Crystal record: RuAgO3 (Pmmm)

The starting structure is a calculated one from the Alexandria database (agm003710326).

How was it computed?
We optimised the atoms and lattice with plane-wave r2SCAN in our DFT code, keeping the symmetry. For comparison we relaxed it with the hybrid HSE06 (our DFT code) and PBEsol (our DFT code).

Computing times, on virtual CPUs of a shared AMD EPYC server
Method | k-points | One run
r2SCAN (our DFT code) | 12×10×7 | 45 s on 1 CPU
r2SCAN (VASP) | 12×10×7 | not given
PBEsol (our DFT code) | 12×10×7 | 49 s on 1 CPU
r2SCAN+rVV10 (our DFT code) | 12×10×7 | 87 s on 1 CPU
HSE06 (our DFT code) | 10×8×6 | 98 s on 2 CPUs
RPA@r2SCAN (VASP) | n/a | not given
PBEsol+DMFT (w2dynamics) | 14×12×8 | not given
One run is the wall time to compute the 5-atom cell from scratch, at fixed geometry with those k-points, plus any analysis of its bands, orbitals and charges, which differs between methods. The RPA's time for a cell covers about twenty starts of its program, on the primitive cell and several k-meshes, which count as one run. DMFT's k-points and times are for primitive cells, which can have fewer atoms, and one run covers its bands and all the iterations of its loop.

HSE06 tends to make a metal's bands too wide and its moments too large, so a GGA is often nearer to measurement. The density of states is a broadened average over interpolated bands, and can be 20% or more from the value at the Fermi level itself.

Where are the atoms?
The crystal is orthorhombic, Pmmm (No. 47), with a = 3.074 Å, b = 3.636 Å, c = 5.347 Å. Its sites are O 1d (1/2, 0, 1/2), 2r (0, 1/2, 0.254); Ru 1h (1/2, 1/2, 1/2); Ag 1a (0, 0, 0).

What is known of its stability?
At 0 K, PBEsol finds no imaginary vibration at the zone centre, though the machine-learned potential MACE-MPA-0 finds a vibration that is very soft or unstable. The RPA's numerical error is about 5 meV per atom in a crystal with a clear gap and 15 in one without, or at times three times that, so it doesn't resolve smaller differences. In RPA@r2SCAN (VASP), at the r2SCAN geometry, this crystal's formation energy from the elements is −0.646 eV/atom.

What does the calculation predict?
Property | r2SCAN | HSE06 | PBEsol
Formation energy (eV/atom) | −0.780 | −0.528 | −0.705
Volume per atom (Å³) | 11.95 | 11.98 | 11.78
Bulk modulus (GPa) | n/a | n/a | 164
Density of states at E_F (states/eV per atom) | 0.50 | 0.16 | 0.58
Shear modulus (GPa) | n/a | n/a | 46
Debye temperature from elasticity (K) | n/a | n/a | 372

It has no band gap in r2SCAN, and the states at the Fermi level are mainly Ru d and O p. It has none in HSE06 either. The machine-learned potential MACE-MPA-0 disagrees on the bulk modulus, giving 114 GPa. Dynamical mean-field theory (PBEsol+DMFT in w2dynamics; U = 4.8 eV and J = 0.62 eV on Ru d; a static U of 8 eV on O p) describes the paramagnet at 600 K. Such results depend on U and J, and some true Mott insulators stay metals. The paramagnet is a Fermi liquid. It has a mass enhancement of 1.3 and no large unscreened d moment.